Relaxed structures: AuIn2Sn2

Films of AuIn2Sn2 with (010) faces were cut to different thicknesses. Each has the bulk's composition, and bare surfaces. Indices refer to the conventional cell of the ordered crystal (Fmm2). On the tetragonal axes of the simpler crystal in which In and Sn aren't told apart, (010) is of the type {110}. The in-plane lattice was held at the bulk's, and all atoms relaxed.

The (010) surface of AuIn2Sn2 (Fmm2), 4.9 Å film, relaxed in PBEsol (VASP):
10
Lattice="11.1157 0.0239 0 -0.9763 4.5314 0 0 0 15.433" pbc="T T F"
In 10.159 2.189 6.397
Sn 6.849 1.475 6.497
Au 8.054 4.106 6.539
In 1.883 0.406 6.662
Sn 3.962 3.225 6.685
Sn 4.451 0.959 8.748
In 1.395 2.671 8.771
Au 8.542 1.84 8.894
Sn 6.36 3.741 8.936
In 9.671 4.454 9.036

The (010) surface of AuIn2Sn2 (Fmm2), 7.3 Å film, relaxed in PBEsol (VASP):
15
Lattice="11.1157 0.0239 0 -0.9763 4.5314 0 0 0 17.8661" pbc="T T F"
Sn 6.957 1.499 6.432
In 10.197 2.197 6.382
In 1.978 0.426 6.556
Au 8.075 4.111 6.702
Sn 3.796 3.189 6.773
Sn 4.33 0.933 8.933
Au 8.452 1.821 8.933
In 1.404 2.673 8.933
Sn 6.201 3.707 8.933
In 9.839 4.491 8.933
Sn 3.796 3.189 11.093
Au 8.075 4.111 11.164
In 1.978 0.426 11.31
Sn 6.957 1.499 11.434
In 10.197 2.197 11.484

The (010) surface of AuIn2Sn2 (Fmm2), 9.7 Å film, relaxed in PBEsol (VASP):
20
Lattice="11.1157 0.0239 0 -0.9763 4.5314 0 0 0 20.2991" pbc="T T F"
In 10.328 2.225 6.444
In 1.906 0.411 6.507
Sn 7.123 1.535 6.552
Au 8.231 4.144 6.564
Sn 3.765 3.182 6.835
Sn 6.146 3.695 8.841
Sn 4.224 0.91 8.94
In 9.759 4.473 8.946
In 1.437 2.68 8.981
Au 8.407 1.811 9.12
Au 7.919 4.077 11.179
In 1.925 0.415 11.318
In 10.247 2.208 11.353
Sn 3.735 3.176 11.359
Sn 6.634 1.429 11.458
Sn 4.253 0.916 13.465
Au 8.719 1.878 13.735
Sn 6.635 3.8 13.748
In 1.418 2.676 13.792
In 9.84 4.491 13.855
